Tetragonal BaCaSb2N2 from first principles

This crystal was derived from BaCaIr2N2 (P-4m2) by replacing Ir by Sb.

Structure relaxed by r2SCAN in our DFT code. Relaxed separately: PBEsol (our DFT code).

Computing times, on virtual CPUs of a shared AMD EPYC server
Method | k-points | One run
r2SCAN (our DFT code) | 9×9×5 | 63 s on 1 CPU
PBEsol (our DFT code) | 9×9×5 | 39 s on 1 CPU
r2SCAN+SOC (our DFT code) | 9×9×5 | 2.1 min on 1 CPU
MS-PBEl (VASP) | 9×9×5 | not given
HSE06 (our DFT code) | 7×7×4 | 92 s on 2 CPUs
HISS (our DFT code) | 7×7×4 | 91 s on 2 CPUs
One run is the wall time to compute the 6-atom cell from scratch, at fixed geometry with those k-points, plus any analysis of its bands, orbitals and charges, which differs between methods.

A machine-learned potential finds that this structure, once disturbed, distorts and gains at least 43 meV per atom. The plasma energy is the unscreened one, from the bands' slopes on the Fermi surface, which was sampled on a fine grid of its own, and not on the k-mesh. It is not the plasmon's energy, which is shifted by transitions between bands. Among metals that have been measured, Drude fits to optical data mostly come within 10% of such values for simple and noble metals. They are up to about 40% lower for transition metals and their compounds, and lower still for strongly correlated ones. The mean over directions is a root mean square, and can be far from the value in any one direction: here the values in the basal plane and along c differ by a factor of up to 2.8. The product ρλ of resistivity and mean free path follows from the Fermi surface alone, which was sampled on a fine grid of its own, and not on the k-mesh. It assumes one mean free path λ for all electrons, and gives neither ρ nor λ by itself. The smaller it is, the less resistivity a thin film's or wire's surfaces add. As a guide to real films it is rough: among metals that have been measured, fits to resistivity against thickness match it for some, and are larger for most, at times tenfold. The mean over directions is a harmonic one, and can be far from the value in any one direction: here the values in the basal plane and along c differ by a factor of up to 6.2.

The crystal is tetragonal (P-4m2). Its primitive cell in POSCAR format:
BaCaSb2N2
1.0
4.2185 0 0
0 4.2185 0
0 0 7.4286
N Ca Ba Sb
2 1 1 2
Direct
0 0.5 0.3163
0.5 0 0.6837
0 0 0.5
0 0 0
0.5 0.5 0.2419
0.5 0.5 0.7581

Method | Formation energy (eV/atom) | Volume per atom (Å³) | Drude plasma energy (mean over directions), in eV | Resistivity times mean free path, ρλ (mean over directions), in 10⁻¹⁶ Ω m²
r2SCAN | −0.369 | 22.03 | 3.79 | 20.0
PBEsol | −0.362 | 21.32 | 3.69 | 20.1

It has no band gap in r2SCAN, and the states at the Fermi level are mainly Sb p and N p. It has none in HSE06 or HISS either. LDA in the program Quantum ESPRESSO disagrees on the formation energy, giving −0.503 eV/atom. MS-PBEl in the program VASP disagrees on the formation energy, giving −0.233 eV/atom.

At 0 K, PBEsol finds a vibration that is very soft or unstable.